Relaxed structures: In3As2Sb

In In3As2Sb, every As atom was replaced by N or P. Each began in the structure of In3As2Sb, and the atoms and the lattice relaxed within its symmetry.

In3N2Sb (Imm2), relaxed in PBEsol (VASP):
{"group": "Imm2", "cell": {"a": 3.698, "b": 11.704, "c": 5.595}, "sites": [["In", "2b", 0, 0.5, 0.1343], ["In", "4d", 0, 0.2007, 0.296], ["N", "4d", 0, 0.3237, 0.0044], ["Sb", "2a", 0, 0, 0.015]]}

In3P2Sb (Imm2), held on the lattice of In3As2Sb, relaxed in PBEsol (VASP):
{"group": "Imm2", "cell": {"a": 4.412, "b": 13.226, "c": 6.223}, "sites": [["In", "2b", 0, 0.5, 0.7826], ["In", "4d", 0, 0.1784, 0.7343], ["P", "4d", 0, 0.3309, 0.0004], ["Sb", "2a", 0, 0, 0.998]]}
